Relaxed structures: Mn2CoSi

In Mn2CoSi, every Mn atom was replaced by Ti, W or Re. Each began in the structure of Mn2CoSi, and the atoms and the lattice relaxed within its symmetry.

Re2CoSi (F-43m), held on the lattice of Mn2CoSi, spin-polarized, relaxed in PBE:
{"group": "F-43m", "cell": {"a": 5.618}, "sites": [["Co", "4b", 0, 0, 0.5], ["Re", "4a", 0, 0, 0], ["Re", "4c", 0.25, 0.25, 0.25], ["Si", "4d", 0.25, 0.25, 0.75]]}
